Relaxed structures: CuCrS2

Films of CuCrS2 with (11-20) faces were cut to different thicknesses. Each has the bulk's composition, and bare surfaces. The in-plane lattice was held at the bulk's, and all atoms relaxed.

The (11-20) surface of CuCrS2 (R3m), 6.9 Å film, spin-polarized, relaxed in PBEsol (Quantum ESPRESSO):
16
Lattice="6.3569 -0.0004 0 -1.8841 5.691 0 0 0 18.1901" pbc="T T F"
S 0.731 1.462 6.345
S 3.712 4.072 6.325
Cu 1.779 3.325 6.944
Cr -0.833 2.971 7.035
Cr 4.363 5.547 7.953
Cu 2.307 1.142 8.131
S 0.306 4.581 8.101
S 4.543 1.442 8.356
S 3.6 4.288 9.835
S 1.248 1.736 10.089
Cu 1.365 3.987 10.059
Cr 5.305 2.701 10.237
Cr 0.109 0.126 11.155
Cu 2.721 0.479 11.246
S -0.211 4.308 11.845
S 4.654 1.227 11.865
